Relaxed structures: ZnSnAs2

Biaxial strain was applied to ZnSnAs2 in the (001) plane. Positive strain is tensile. The atoms and the rest of the lattice relaxed, so that the only stress is the imposed one.

ZnSnAs2 (I-42d), relaxed in LDA (VASP):
{"group": "I-42d", "cell": {"a": 5.798, "c": 11.659}, "sites": [["As", "8d", 0.2223, 0.75, 0.125], ["Sn", "4b", 0, 0, 0.5], ["Zn", "4a", 0, 0, 0]]}

ZnSnAs2 (I-42d), relaxed in N12 (VASP):
{"group": "I-42d", "cell": {"a": 5.846, "c": 11.728}, "sites": [["As", "8d", 0.2272, 0.75, 0.125], ["Sn", "4b", 0, 0, 0.5], ["Zn", "4a", 0, 0, 0]]}

ZnSnAs2 (I-42d), -1.5% biaxial strain in the (001) plane, relaxed in HSE06 (VASP):
{"group": "I-42d", "cell": {"a": 5.791, "c": 11.95}, "sites": [["As", "8d", 0.229, 0.75, 0.125], ["Sn", "4b", 0, 0, 0.5], ["Zn", "4a", 0, 0, 0]]}

ZnSnAs2 (I-42d), -1.5% biaxial strain in the (001) plane, relaxed in PBEsol (GPAW):
{"group": "I-42d", "cell": {"a": 5.752, "c": 11.914}, "sites": [["As", "8d", 0.2232, 0.75, 0.125], ["Sn", "4b", 0, 0, 0.5], ["Zn", "4a", 0, 0, 0]]}

ZnSnAs2 (I-42d), -1.5% biaxial strain in the (001) plane, relaxed in r2SCAN (VASP):
{"group": "I-42d", "cell": {"a": 5.776, "c": 11.938}, "sites": [["As", "8d", 0.2254, 0.75, 0.125], ["Sn", "4b", 0, 0, 0.5], ["Zn", "4a", 0, 0, 0]]}

ZnSnAs2 (I-42d), -1.5% biaxial strain in the (001) plane, relaxed in N12 (VASP):
{"group": "I-42d", "cell": {"a": 5.758, "c": 11.9}, "sites": [["As", "8d", 0.2258, 0.75, 0.125], ["Sn", "4b", 0, 0, 0.5], ["Zn", "4a", 0, 0, 0]]}

ZnSnAs2 (I-42d), -0.75% biaxial strain in the (001) plane, relaxed in HSE06 (VASP):
{"group": "I-42d", "cell": {"a": 5.835, "c": 11.867}, "sites": [["As", "8d", 0.2297, 0.75, 0.125], ["Sn", "4b", 0, 0, 0.5], ["Zn", "4a", 0, 0, 0]]}

ZnSnAs2 (I-42d), -0.75% biaxial strain in the (001) plane, relaxed in PBEsol (GPAW):
{"group": "I-42d", "cell": {"a": 5.796, "c": 11.826}, "sites": [["As", "8d", 0.2239, 0.75, 0.125], ["Sn", "4b", 0, 0, 0.5], ["Zn", "4a", 0, 0, 0]]}

ZnSnAs2 (I-42d), -0.75% biaxial strain in the (001) plane, relaxed in r2SCAN (VASP):
{"group": "I-42d", "cell": {"a": 5.82, "c": 11.853}, "sites": [["As", "8d", 0.2261, 0.75, 0.125], ["Sn", "4b", 0, 0, 0.5], ["Zn", "4a", 0, 0, 0]]}

ZnSnAs2 (I-42d), -0.75% biaxial strain in the (001) plane, relaxed in N12 (VASP):
{"group": "I-42d", "cell": {"a": 5.802, "c": 11.816}, "sites": [["As", "8d", 0.2265, 0.75, 0.125], ["Sn", "4b", 0, 0, 0.5], ["Zn", "4a", 0, 0, 0]]}

ZnSnAs2 (I-42d), +0.75% biaxial strain in the (001) plane, relaxed in HSE06 (VASP):
{"group": "I-42d", "cell": {"a": 5.923, "c": 11.697}, "sites": [["As", "8d", 0.2312, 0.75, 0.125], ["Sn", "4b", 0, 0, 0.5], ["Zn", "4a", 0, 0, 0]]}

ZnSnAs2 (I-42d), +0.75% biaxial strain in the (001) plane, relaxed in PBEsol (GPAW):
{"group": "I-42d", "cell": {"a": 5.883, "c": 11.642}, "sites": [["As", "8d", 0.2252, 0.75, 0.125], ["Sn", "4b", 0, 0, 0.5], ["Zn", "4a", 0, 0, 0]]}

ZnSnAs2 (I-42d), +0.75% biaxial strain in the (001) plane, relaxed in r2SCAN (VASP):
{"group": "I-42d", "cell": {"a": 5.908, "c": 11.684}, "sites": [["As", "8d", 0.2274, 0.75, 0.125], ["Sn", "4b", 0, 0, 0.5], ["Zn", "4a", 0, 0, 0]]}

ZnSnAs2 (I-42d), +0.75% biaxial strain in the (001) plane, relaxed in N12 (VASP):
{"group": "I-42d", "cell": {"a": 5.89, "c": 11.64}, "sites": [["As", "8d", 0.2279, 0.75, 0.125], ["Sn", "4b", 0, 0, 0.5], ["Zn", "4a", 0, 0, 0]]}

ZnSnAs2 (I-42d), +1.5% biaxial strain in the (001) plane, relaxed in HSE06 (VASP):
{"group": "I-42d", "cell": {"a": 5.968, "c": 11.612}, "sites": [["As", "8d", 0.2319, 0.75, 0.125], ["Sn", "4b", 0, 0, 0.5], ["Zn", "4a", 0, 0, 0]]}

ZnSnAs2 (I-42d), +1.5% biaxial strain in the (001) plane, relaxed in PBEsol (GPAW):
{"group": "I-42d", "cell": {"a": 5.927, "c": 11.551}, "sites": [["As", "8d", 0.2259, 0.75, 0.125], ["Sn", "4b", 0, 0, 0.5], ["Zn", "4a", 0, 0, 0]]}

ZnSnAs2 (I-42d), +1.5% biaxial strain in the (001) plane, relaxed in r2SCAN (VASP):
{"group": "I-42d", "cell": {"a": 5.952, "c": 11.598}, "sites": [["As", "8d", 0.2281, 0.75, 0.125], ["Sn", "4b", 0, 0, 0.5], ["Zn", "4a", 0, 0, 0]]}

ZnSnAs2 (I-42d), +1.5% biaxial strain in the (001) plane, relaxed in LDA (VASP):
{"group": "I-42d", "cell": {"a": 5.885, "c": 11.473}, "sites": [["As", "8d", 0.2237, 0.75, 0.125], ["Sn", "4b", 0, 0, 0.5], ["Zn", "4a", 0, 0, 0]]}

ZnSnAs2 (I-42d), +1.5% biaxial strain in the (001) plane, relaxed in N12 (VASP):
{"group": "I-42d", "cell": {"a": 5.934, "c": 11.555}, "sites": [["As", "8d", 0.2286, 0.75, 0.125], ["Sn", "4b", 0, 0, 0.5], ["Zn", "4a", 0, 0, 0]]}

ZnSnAs2 (I-42d), +1.5% biaxial strain in the (001) plane, other dimensions held, relaxed in HSE06 (VASP):
{"group": "I-42d", "cell": {"a": 5.968, "c": 11.783}, "sites": [["As", "8d", 0.2321, 0.75, 0.125], ["Sn", "4b", 0, 0, 0.5], ["Zn", "4a", 0, 0, 0]]}

ZnSnAs2 (I-42d), +1.5% biaxial strain in the (001) plane, other dimensions held, relaxed in PBEsol (GPAW):
{"group": "I-42d", "cell": {"a": 5.927, "c": 11.736}, "sites": [["As", "8d", 0.226, 0.75, 0.125], ["Sn", "4b", 0, 0, 0.5], ["Zn", "4a", 0, 0, 0]]}

ZnSnAs2 (I-42d), +1.5% biaxial strain in the (001) plane, other dimensions held, relaxed in r2SCAN (VASP):
{"group": "I-42d", "cell": {"a": 5.952, "c": 11.769}, "sites": [["As", "8d", 0.2282, 0.75, 0.125], ["Sn", "4b", 0, 0, 0.5], ["Zn", "4a", 0, 0, 0]]}

ZnSnAs2 (I-42d), +1.5% biaxial strain in the (001) plane, other dimensions held, relaxed in N12 (VASP):
{"group": "I-42d", "cell": {"a": 5.934, "c": 11.727}, "sites": [["As", "8d", 0.2287, 0.75, 0.125], ["Sn", "4b", 0, 0, 0.5], ["Zn", "4a", 0, 0, 0]]}
